Ag2PAsO6 (P-1)

Ag2PAsO6 was derived from Ag2VAsO6 (P-1) by replacing V by P.

r2SCAN: meta-GGA DFT (our DFT code), gave the structure
HSE06: hybrid DFT (our DFT code), at the r2SCAN geometry
PBEsol: plane-wave DFT (our DFT code), relaxed for itself

Computing times, on virtual CPUs of a shared AMD EPYC server
Method | k-points | One run
r2SCAN (our DFT code) | 4×3×3 | 75 s on 1 CPU
PBEsol (our DFT code) | 4×3×3 | 44 s on 1 CPU
mBJ (VASP) | 4×3×3 | not given
TASK (VASP) | 4×3×3 | not given
HISS (our DFT code) | 2×2×2 | 86 s on 1 CPU
HSE06 (our DFT code) | 2×2×2 | 69 s on 1 CPU
One run is the wall time to compute the 20-atom cell from scratch, at fixed geometry with those k-points, plus any analysis of its bands, orbitals and charges, which differs between methods.

An atom moved by 1.0 Å as the cell relaxed, so its bonds may not be those that it was built with. The formation energy's elemental references include orthorhombic P.

data_Ag2PAsO6
_symmetry_space_group_name_H-M 'P-1'
_symmetry_Int_Tables_number 2
_cell_length_a 5.997
_cell_length_b 6.618
_cell_length_c 6.669
_cell_angle_alpha 91.31
_cell_angle_beta 113.7
_cell_angle_gamma 95.01
loop_
_atom_site_label
_atom_site_fract_x
_atom_site_fract_y
_atom_site_fract_z
O1 0.0473 0.1628 0.5383
O2 0.1401 0.9874 0.2374
O3 0.8201 0.2227 0.1502
O4 0.2749 0.1614 0.9226
O5 0.4114 0.3823 0.3082
O6 0.6006 0.0138 0.3261
P1 0.8747 0.0316 0.2895
As1 0.356 0.1463 0.1994
Ag1 0.2074 0.6459 0.1869
Ag2 0.1961 0.4779 0.699

At 0 K, r2SCAN finds no imaginary vibration at the zone centre.

Property | Method and value
Band gap (eV) | r2SCAN gives 1.39, HSE06 gives 2.51, PBEsol gives 0.83
Formation energy (eV/atom) | r2SCAN gives −1.173, PBEsol gives −1.087
Volume per atom (Å³) | r2SCAN gives 12.05, PBEsol gives 12.01
Mean static permittivity | r2SCAN gives 15.1

In r2SCAN the valence edge is mainly Ag d and O p. The hybrid HISS in our DFT code disagrees on the band gap, giving 3.34 eV. The machine-learned potential SevenNet-l3i5 has no result, as its relaxation didn't settle in 90 steps.